K2ReCl3Br3 (R3m)

The starting structure is that of K2ReCl6 (Fm-3m), with half of the Cl replaced by Br in one ordered arrangement.

How was it computed?
The geometry is from PBE (GPAW, 500 eV cutoff) under symmetry constraints. Single-point runs followed with the hybrid HSE06@PBE (GPAW). Values from the machine-learned potential MACE-MPA-0 follow a separate relaxation.

Computing times, on virtual CPUs of a shared server
Method | k-points | One run
PBE (GPAW) | 5×5×5 | 4.5 min on 2 CPUs
r2SCAN (VASP) | 5×5×5 | not given
HSE06@PBE (GPAW) | 3×3×3 | 2.9 min on 4 CPUs
MACE-MPA-0 | n/a | under 1 s on 1 CPU
One run is the wall time to compute the 9-atom cell from scratch, at fixed geometry with those k-points, plus any analysis of its bands, orbitals and charges, which differs between methods.

A machine-learned potential finds that this structure, once disturbed, distorts and gains at least 7 meV per atom. The HSE06@PBE k-mesh misses a band edge, which was reached by a step of 0.11 eV along the PBE bands. Spin-orbit coupling is left out of the properties listed below, though the crystal holds Re. The formation energy's elemental references include the Br2 molecule. The spins were started parallel, and another order may lie lower.

What does the calculation predict?
Method | Band gap (eV) | Formation energy (eV/atom) | Spin moment per atom (μB) | Volume per atom (Å³)
PBE | 1.02 | −1.205 | 0.33 | 30.85
HSE06@PBE | 2.64 | n/a | 0.33 | n/a
MACE-MPA-0 | n/a | −1.278 | n/a | 31.63

In PBE the valence edge is mainly Re d; the conduction edge is mainly Re d.

What is known of its stability?
At 0 K, PBE finds it unstable, with imaginary vibration at the zone centre (down to 36i cm⁻¹).

Where are the atoms?
{"space_group": "R3m (No. 160, hexagonal axes)", "abc_angstrom": [7.35, 7.35, 17.806], "angles": [90, 90, 120], "sites": [["Cl", "9b", 0.5139, 0.0278, 0.2542], ["K", "3a", 0, 0, 0.7513], ["K", "3a", 0, 0, 0.2492], ["Br", "9b", 0.1616, 0.3232, 0.0799], ["Re", "3a", 0, 0, 0.9973]]}